Trigonal Sc2PbTiO6 from first principles

The starting structure is that of BiFeO3 (R3c), with Bi replaced by equal parts of Pb and Ti and Fe replaced by Sc in one ordered arrangement.

How was it computed?
Structure relaxed by r2SCAN in our DFT code. Also run on that structure: the hybrid HSE06 (our DFT code). Relaxed separately: PBEsol (our DFT code).

Computing times, on virtual CPUs of a shared AMD EPYC server
Method | k-points | One run
r2SCAN (our DFT code) | 6×6×6 | 47 s on 1 CPU
PBEsol (our DFT code) | 6×6×6 | 24 s on 1 CPU
r2SCAN+rVV10 (our DFT code) | 6×6×6 | 34 s on 1 CPU
HSE06 (our DFT code) | 3×3×3 | 33 s on 1 CPU
DD-r2SCANH (VASP) | 3×3×3 | not given
HSE06+BSE (VASP) | 6×6×6 | not given
One run is the wall time to compute the 10-atom cell from scratch, at fixed geometry with those k-points, plus any analysis of its bands, orbitals and charges, which differs between methods. One run of DD-r2SCANH (VASP) leaves out the run for its permittivity. The time of a method with +BSE in its name includes its semilocal bands and screening, but not the run whose gap it borrows.

Spin-orbit coupling is left out of the properties listed below, though the crystal holds Pb. A static permittivity above about 25 can be sensitive to the pseudopotential for Ti. Programs then differ by 10 to 40%, and two that agree can share an error.

Where are the atoms?
{"space_group": "R3 (No. 146, hexagonal axes)", "abc_angstrom": [5.437, 5.437, 14.582], "angles": [90, 90, 120], "sites": [["O", "9b", 0.3636, 0.2534, 0.2193], ["O", "9b", 0.3245, 0.0027, 0.0396], ["Sc", "3a", 0, 0, 0.7784], ["Sc", "3a", 0, 0, 0.2894], ["Ti", "3a", 0, 0, 0.9831], ["Pb", "3a", 0, 0, 0.5184]]}

What does the calculation predict?
Property | r2SCAN | HSE06 | PBEsol
Band gap (eV) | 2.81 | 3.79 | 2.51
Formation energy (eV/atom) | −3.113 | n/a | −2.925
Volume per atom (Å³) | 12.44 | n/a | 12.26
Mean static permittivity | 30.3 | n/a | 31.2
Bulk modulus (GPa) | n/a | n/a | 158
Harmonic-mean electron mass (m_e) | 3.185 | n/a | 2.930

In r2SCAN the gap is indirect; the valence edge is mainly O p; the conduction edge is mainly Ti d. Excitons were added by the Bethe-Salpeter equation (HSE06+BSE, in VASP), on r2SCAN bands moved rigidly to the gap of HSE06. In tests, such excitons' binding energies lay 10 to 90% above those of published calculations. The ions are held still. In a polar crystal their screening weakens the real binding, at times severalfold if it is well under 1 eV. The equation's k-mesh and limited bands can put its refractive index 5% off, or 10% near the absorption edge. HSE06's gap is often 1 to 3 eV too narrow in a wide-gap crystal, and about 1 eV in a thin film, which puts the excitons too low by as much, and an index up to 15% too high. In HSE06+BSE, the lowest direct exciton's binding energy is 0.60 eV, the lowest bright exciton's energy is 3.36 eV and the mean refractive index at 589 nm is 2.47. The binding energy counts from the smallest direct gap, and that exciton is bright.

What is known of its stability?
At 0 K, r2SCAN finds no imaginary vibration at the zone centre.